Relaxed structures: ScPd2In2

Films of ScPd2In2 were cut with (0001) or (10-10) faces. Each has the bulk's composition, and bare surfaces. Indices refer to the conventional cell of the ordered crystal (P-3m1). The in-plane lattice was held at the bulk's, and all atoms relaxed.

The (10-10) surface of ScPd2In2 (P-3m1), 11.8 Å film, relaxed in r2SCAN (VASP):
15
Lattice="4.587 0 0 0 5.486 0 0 0 23.4989" pbc="T T F"
In 0 3.498 6.468
Pd 0 0.783 6.599
Sc 2.294 0.123 7.758
In 0 1.956 9.149
Pd 0 4.687 9.131
Pd 2.294 0.829 10.419
In 2.294 3.564 10.402
Sc 0 0 11.749
In 2.294 1.922 13.097
Pd 2.294 4.657 13.079
In 0 3.53 14.35
Pd 0 0.799 14.368
Sc 2.294 5.363 15.74
Pd 0 4.703 16.9
In 0 1.988 17.031

The (10-10) surface of ScPd2In2 (P-3m1), 11.8 Å film, relaxed in PBEsol (VASP):
15
Lattice="4.5461 0 0 0 5.4513 0 0 0 23.4989" pbc="T T F"
In 0 3.468 6.516
Pd 0 0.767 6.644
Sc 2.273 0.112 7.785
In 0 1.941 9.171
Pd 0 4.659 9.156
Pd 2.273 0.812 10.427
In 2.273 3.537 10.417
Sc 0 0 11.749
In 2.273 1.914 13.082
Pd 2.273 4.639 13.072
Pd 0 0.792 14.343
In 0 3.51 14.328
Sc 2.273 5.339 15.714
Pd 0 4.685 16.855
In 0 1.984 16.983
